Mg2Sc2Ir4B (I4/mmm)

The starting structure is a calculated one from the Alexandria database (agm004569044).

Method
The geometry is from r2SCAN (our DFT code, 500 eV cutoff) under symmetry constraints. Values from the hybrid HSE06 (our DFT code), PBEsol (our DFT code) and the machine-learned potential PET-OMat-S follow a separate relaxation.

Computing times, on virtual CPUs of a shared AMD EPYC server
Method | k-points | One run
r2SCAN (our DFT code) | 7×7×7 | 28 s on 1 CPU
r2SCAN (VASP) | 7×7×7 | not given
PBEsol (our DFT code) | 7×7×7 | 21 s on 1 CPU
MGGAC (VASP) | 7×7×7 | not given
r2SCAN+SOC (our DFT code) | 7×7×7 | 57 s on 2 CPUs
HSE06 (our DFT code) | 7×7×7 | 40 s on 8 CPUs
PET-OMat-S | n/a | under 1 s on 1 CPU
One run is the wall time to compute the 9-atom cell from scratch, at fixed geometry with those k-points, plus any analysis of its bands, orbitals and charges, which differs between methods.

HSE06 tends to make a metal's bands too wide and its moments too large, so a GGA is often nearer to measurement. The density of states is a broadened average over interpolated bands, and can be 20% or more from the value at the Fermi level itself.

Structure
The crystal is tetragonal (I4/mmm). Its primitive cell in fractional coordinates:
a, b, c = 5.684, 5.684, 5.684 Å; α, β, γ = 116.12°, 116.12°, 96.86°
B 0 0 0
Mg 0.2995 0.2995 0
Mg 0.7005 0.7005 0
Sc 0.75 0.25 0.5
Sc 0.25 0.75 0.5
Ir 0.2417 0.2417 0.4834
Ir 0.7583 0.7583 0.5166
Ir 0.2417 0.7583 0
Ir 0.7583 0.2417 0

Stability
At 0 K, PBEsol finds no imaginary vibration at the zone centre.

Properties
Formation energy (eV/atom): r2SCAN gives −0.745, HSE06 gives −0.815, PBEsol gives −0.636, PET-OMat-S gives −0.668
Volume per atom (Å³): r2SCAN gives 15.16, HSE06 gives 15.07, PBEsol gives 14.93, PET-OMat-S gives 15.43
Bulk modulus (GPa): PBEsol gives 164, PET-OMat-S gives 148
Density of states at E_F (states/eV per atom): r2SCAN gives 0.25, HSE06 gives 0.16, PBEsol gives 0.30
Shear modulus (GPa): PBEsol gives 55, PET-OMat-S gives 59
Debye temperature from elasticity (K): PBEsol gives 300, PET-OMat-S gives 311
Highest phonon at Γ (cm⁻¹): PBEsol gives 680, PET-OMat-S gives 678

It has no band gap in r2SCAN. It has none in HSE06 either.